Relaxed structures: YRhBi2

One point defect at a time was put into YRhBi2: Y vacancy; Rh vacancy. The perfect cell has 32 atoms. Its lattice was held, and the atoms relaxed.

A neutral Y vacancy in YRhBi2 (P4/nmm), 32-atom cell, relaxed in r2SCAN:
{"group": "I4mm", "cell": {"a": 9.126, "c": 18.984}, "sites": [["Bi", "2a", 0, 0, 0.4188], ["Bi", "2a", 0, 0, 0.9288], ["Bi", "4b", 0, 0.5, 0.4134], ["Bi", "8c", 0.2394, 0.2394, 0.0811], ["Bi", "8d", 0, 0.2494, 0.249], ["Bi", "8d", 0, 0.2498, 0.7511], ["Rh", "8d", 0, 0.2463, 0.5031], ["Rh", "8d", 0, 0.2685, 0.9982], ["Y", "2a", 0, 0, 0.6106], ["Y", "4b", 0, 0.5, 0.1153], ["Y", "8c", 0.2491, 0.2491, 0.3855]]}

A neutral Y vacancy in YRhBi2 (P4/nmm), 32-atom cell, relaxed in PBEsol:
{"group": "I4mm", "cell": {"a": 9.031, "c": 18.7}, "sites": [["Bi", "2a", 0, 0, 0.4163], ["Bi", "2a", 0, 0, 0.9221], ["Bi", "4b", 0, 0.5, 0.4116], ["Bi", "8c", 0.2388, 0.2388, 0.0847], ["Bi", "8d", 0, 0.2492, 0.2485], ["Bi", "8d", 0, 0.2498, 0.751], ["Rh", "8d", 0, 0.2483, 0.5034], ["Rh", "8d", 0, 0.263, 0.9976], ["Y", "2a", 0, 0, 0.61], ["Y", "4b", 0, 0.5, 0.1135], ["Y", "8c", 0.2479, 0.2479, 0.387]]}

A neutral Rh vacancy in YRhBi2 (P4/nmm), 32-atom cell, relaxed in r2SCAN:
{"group": "I-4m2", "cell": {"a": 9.126, "c": 18.984}, "sites": [["Bi", "2c", 0, 0.5, 0.25], ["Bi", "2d", 0, 0.5, 0.75], ["Bi", "4e", 0, 0, 0.2529], ["Bi", "8h", 0.2489, 0.2511, 0.25], ["Bi", "8i", 0, 0.2363, 0.0724], ["Bi", "8i", 0, 0.2477, 0.5834], ["Rh", "2b", 0, 0, 0.5], ["Rh", "4f", 0, 0.5, 0.5025], ["Rh", "8g", 0.2404, 0.2404, 0.5], ["Y", "8i", 0, 0.2495, 0.8836], ["Y", "8i", 0, 0.2637, 0.3873]]}

A neutral Rh vacancy in YRhBi2 (P4/nmm), 32-atom cell, relaxed in PBEsol:
{"group": "I-4m2", "cell": {"a": 9.031, "c": 18.7}, "sites": [["Bi", "2c", 0, 0.5, 0.25], ["Bi", "2d", 0, 0.5, 0.75], ["Bi", "4e", 0, 0, 0.2477], ["Bi", "8h", 0.2487, 0.2513, 0.75], ["Bi", "8i", 0, 0.2346, 0.5747], ["Bi", "8i", 0, 0.2468, 0.0869], ["Rh", "2a", 0, 0, 0], ["Rh", "4f", 0, 0.5, 0.0021], ["Rh", "8g", 0.2405, 0.2405, 0], ["Y", "8i", 0, 0.2514, 0.385], ["Y", "8i", 0, 0.2631, 0.8883]]}
